Computed properties of Sr2P2O5 (Immm)

Sr2P2O5 was built from Sr2B2O5 (Immm) by replacing B by P.

We optimised the atoms and lattice with plane-wave PBEsol in VASP, keeping the symmetry. We then ran the hybrid HSE06 (VASP) on the result. For comparison we relaxed it with the machine-learned potential MACE-MPA-0 and mBEEF (VASP).

Computing times, on virtual CPUs of a shared Intel Xeon server
Method | k-points | One run
PBEsol (VASP) | 8×8×8 | 2.7 min on 2 CPUs
r2SCAN (VASP) | 8×8×8 | 4.4 min on 4 CPUs
mBEEF (VASP) | 8×8×8 | 5.1 min on 16 CPUs
r2SCANh (VASP) | 4×4×4 | 7.1 min on 16 CPUs
HSE06 (VASP) | 5×5×5 | 23 min on 16 CPUs
MACE-MPA-0 | n/a | under 1 s on 1 CPU
One run is the wall time to compute the 9-atom cell from scratch, at fixed geometry with those k-points, plus any analysis of its bands, orbitals and charges, which differs between methods. Semilocal runs correct the energies, forces and stresses of r2SCANh (VASP) for a coarse k-mesh, and a single run's time leaves them out.

The cell's proportions changed by 22% as it relaxed. A machine-learned potential finds that this structure, once disturbed, distorts and gains at least 584 meV per atom. The formation energy's elemental references include orthorhombic P. mBEEF is a meta-GGA that was fitted to molecules, solids and adsorption together. mBEEF typically makes a semiconductor's gap 0.5 eV too narrow.

Property | Method and value
Band gap (eV) | PBEsol gives 0.22, HSE06 gives 0.51, mBEEF gives 0.19
Formation energy (eV/atom) | PBEsol gives −2.007, MACE-MPA-0 gives −2.070, mBEEF gives −2.111
Volume per atom (Å³) | PBEsol gives 19.38, MACE-MPA-0 gives 19.65, mBEEF gives 19.79

At 0 K, MACE-MPA-0 finds it unstable, with imaginary vibration at the zone centre (down to 496i cm⁻¹).

data_Sr2P2O5
_symmetry_space_group_name_H-M 'Immm'
_symmetry_Int_Tables_number 71
_cell_length_a 3.724
_cell_length_b 5.751
_cell_length_c 16.287
_cell_angle_alpha 90
_cell_angle_beta 90
_cell_angle_gamma 90
loop_
_atom_site_label
_atom_site_fract_x
_atom_site_fract_y
_atom_site_fract_z
P1 0 0 0.1109
O1 0 0 0
O2 0 0.2213 0.1731
Sr1 0 0 0.3118

Sr has 6 O at 2.47 to 2.59 Å; P has 3 O at 1.63 to 1.81 Å.